Relaxed structures: Ge5SiN8

Biaxial strain was applied to Ge5SiN8 in the (001) plane. Positive strain is tensile. The atoms and the rest of the lattice relaxed, so that the only stress is the imposed one.

Ge5SiN8 (I-4), -3% biaxial strain in the (001) plane, relaxed in PBE (VASP):
{"group": "I-4", "cell": {"a": 6.627, "c": 6.993}, "sites": [["Ge", "2d", 0, 0.5, 0.75], ["Ge", "8g", 0.1246, 0.7505, 0.1275], ["N", "8g", 0.0201, 0.2757, 0.9039], ["N", "8g", 0.0215, 0.2146, 0.3535], ["Si", "2b", 0, 0, 0.5]]}

Ge5SiN8 (I-4), -1.5% biaxial strain in the (001) plane, relaxed in PBE (VASP):
{"group": "I-4", "cell": {"a": 6.73, "c": 6.877}, "sites": [["Ge", "2d", 0, 0.5, 0.75], ["Ge", "8g", 0.1275, 0.7504, 0.1275], ["N", "8g", 0.0233, 0.2777, 0.905], ["N", "8g", 0.024, 0.213, 0.353], ["Si", "2b", 0, 0, 0.5]]}

Ge5SiN8 (I-4), +1.5% biaxial strain in the (001) plane, relaxed in PBE (VASP):
{"group": "I-4", "cell": {"a": 6.935, "c": 6.659}, "sites": [["Ge", "2d", 0, 0.5, 0.75], ["Ge", "8g", 0.1317, 0.7504, 0.1276], ["N", "8g", 0.0281, 0.2108, 0.3529], ["N", "8g", 0.0283, 0.2805, 0.906], ["Si", "2b", 0, 0, 0.5]]}

Ge5SiN8 (I-4), +3% biaxial strain in the (001) plane, relaxed in PBE (VASP):
{"group": "I-4", "cell": {"a": 7.037, "c": 6.559}, "sites": [["Ge", "2d", 0, 0.5, 0.75], ["Ge", "8g", 0.1332, 0.7505, 0.1277], ["N", "8g", 0.0297, 0.2101, 0.3533], ["N", "8g", 0.0301, 0.2814, 0.906], ["Si", "2b", 0, 0, 0.5]]}

Ge5SiN8 (I-4), +3% biaxial strain in the (001) plane, other dimensions held, relaxed in PBE (VASP):
{"group": "I-4", "cell": {"a": 7.037, "c": 6.765}, "sites": [["Ge", "2d", 0, 0.5, 0.75], ["Ge", "8g", 0.1313, 0.7506, 0.1274], ["N", "8g", 0.0303, 0.2081, 0.3506], ["N", "8g", 0.0307, 0.2831, 0.9085], ["Si", "2b", 0, 0, 0.5]]}
